Relaxed structures: CaCu4As2

In CaCu4As2, one Cu atom in 16 (next to 4 As and 6 Cu) was replaced by Zn or Hg. All runs used one cell of 28 atoms, in which the atoms and the lattice relaxed.

CaCu4As2 (R-3m), relaxed in HSE06:
{"group": "R-3m", "cell": {"a": 4.171, "c": 22.659}, "sites": [["As", "6c", 0, 0, 0.2515], ["Ca", "3a", 0, 0, 0], ["Cu", "6c", 0, 0, 0.143], ["Cu", "6c", 0, 0, 0.435]]}

Zn substituting for Cu (next to 4 As and 6 Cu) in CaCu4As2 (R-3m), 1 in 16, relaxed in r2SCAN:
{"group": "R3m", "cell": {"a": 8.23, "c": 22.813}, "sites": [["As", "3a", 0, 0, 0.2557], ["As", "3a", 0, 0, 0.7474], ["As", "9b", 0.1669, 0.3338, 0.586], ["As", "9b", 0.1678, 0.3357, 0.0797], ["Ca", "3a", 0, 0, 0.9988], ["Ca", "9b", 0.1684, 0.3368, 0.3333], ["Cu", "3a", 0, 0, 0.4424], ["Cu", "3a", 0, 0, 0.5635], ["Cu", "3a", 0, 0, 0.8544], ["Cu", "9b", 0.1672, 0.3345, 0.772], ["Cu", "9b", 0.1677, 0.3355, 0.8937], ["Cu", "9b", 0.1688, 0.3376, 0.4797], ["Cu", "9b", 0.1699, 0.3397, 0.1865], ["Zn", "3a", 0, 0, 0.1456]]}

Zn substituting for Cu (next to 4 As and 6 Cu) in CaCu4As2 (R-3m), 1 in 16, relaxed in PBEsol:
{"group": "R3m", "cell": {"a": 8.178, "c": 22.511}, "sites": [["As", "3a", 0, 0, 0.2475], ["As", "3a", 0, 0, 0.7572], ["As", "9b", 0.1672, 0.3343, 0.0863], ["As", "9b", 0.1683, 0.3366, 0.5789], ["Ca", "3a", 0, 0, 0.4991], ["Ca", "9b", 0.1688, 0.3376, 0.8333], ["Cu", "3a", 0, 0, 0.0648], ["Cu", "3a", 0, 0, 0.356], ["Cu", "3a", 0, 0, 0.9426], ["Cu", "9b", 0.1679, 0.3358, 0.271], ["Cu", "9b", 0.1684, 0.3369, 0.3941], ["Cu", "9b", 0.1695, 0.339, 0.9785], ["Cu", "9b", 0.1705, 0.341, 0.6869], ["Zn", "3a", 0, 0, 0.6459]]}

Zn substituting for Cu (next to 4 As and 6 Cu) in CaCu4As2 (R-3m), 1 in 16, relaxed in HSE06:
{"group": "R3m", "cell": {"a": 8.336, "c": 22.791}, "sites": [["As", "3a", 0, 0, 0.2527], ["As", "3a", 0, 0, 0.7463], ["As", "9b", 0.0002, 0.5001, 0.7478], ["As", "9b", 0.0011, 0.5006, 0.2524], ["Ca", "3a", 0, 0, 0.002], ["Ca", "9b", 0.0026, 0.5013, 0.0002], ["Cu", "3a", 0, 0, 0.1446], ["Cu", "3a", 0, 0, 0.4327], ["Cu", "3a", 0, 0, 0.5614], ["Cu", "9b", 0.0003, 0.5002, 0.4358], ["Cu", "9b", 0.0034, 0.5017, 0.8553], ["Cu", "9b", 0.0069, 0.5035, 0.1443], ["Cu", "9b", 0.1671, 0.3341, 0.8987], ["Zn", "3a", 0, 0, 0.857]]}

Hg substituting for Cu (next to 4 As and 6 Cu) in CaCu4As2 (R-3m), 1 in 16, relaxed in r2SCAN:
{"group": "R3m", "cell": {"a": 8.27, "c": 23.083}, "sites": [["As", "3a", 0, 0, 0.25], ["As", "3a", 0, 0, 0.7687], ["As", "9b", 0.1676, 0.3353, 0.0834], ["As", "9b", 0.1709, 0.3417, 0.5778], ["Ca", "3a", 0, 0, 0.4997], ["Ca", "9b", 0.1719, 0.3438, 0.8332], ["Cu", "3a", 0, 0, 0.0704], ["Cu", "3a", 0, 0, 0.3586], ["Cu", "3a", 0, 0, 0.9444], ["Cu", "9b", 0.1679, 0.3358, 0.2663], ["Cu", "9b", 0.1722, 0.3444, 0.3964], ["Cu", "9b", 0.1749, 0.3498, 0.9772], ["Cu", "9b", 0.1837, 0.3675, 0.6838], ["Hg", "3a", 0, 0, 0.6539]]}

Hg substituting for Cu (next to 4 As and 6 Cu) in CaCu4As2 (R-3m), 1 in 16, relaxed in PBEsol:
{"group": "R3m", "cell": {"a": 8.216, "c": 22.739}, "sites": [["As", "3a", 0, 0, 0.2308], ["As", "3a", 0, 0, 0.7506], ["As", "9b", 0.0027, 0.5014, 0.2494], ["As", "9b", 0.0099, 0.505, 0.756], ["Ca", "3a", 0, 0, 0.5002], ["Ca", "9b", 0.0114, 0.5057, 0.5003], ["Cu", "3a", 0, 0, 0.0542], ["Cu", "3a", 0, 0, 0.641], ["Cu", "3a", 0, 0, 0.929], ["Cu", "9b", 0.0023, 0.5011, 0.0676], ["Cu", "9b", 0.0116, 0.5058, 0.9374], ["Cu", "9b", 0.015, 0.5075, 0.3568], ["Cu", "9b", 0.0307, 0.5153, 0.6481], ["Hg", "3a", 0, 0, 0.3471]]}

Hg substituting for Cu (next to 4 As and 6 Cu) in CaCu4As2 (R-3m), 1 in 16, relaxed in HSE06:
{"group": "R3m", "cell": {"a": 8.373, "c": 23.025}, "sites": [["As", "3a", 0, 0, 0.2329], ["As", "3a", 0, 0, 0.7502], ["As", "9b", 0.0012, 0.5006, 0.2504], ["As", "9b", 0.0062, 0.5031, 0.7544], ["Ca", "3a", 0, 0, 0.5008], ["Ca", "9b", 0.0089, 0.5045, 0.5002], ["Cu", "3a", 0, 0, 0.062], ["Cu", "3a", 0, 0, 0.6414], ["Cu", "3a", 0, 0, 0.9266], ["Cu", "9b", 0.0011, 0.5005, 0.0697], ["Cu", "9b", 0.0092, 0.5046, 0.9334], ["Cu", "9b", 0.0126, 0.5063, 0.3578], ["Cu", "9b", 0.0323, 0.5161, 0.6469], ["Hg", "3a", 0, 0, 0.3481]]}
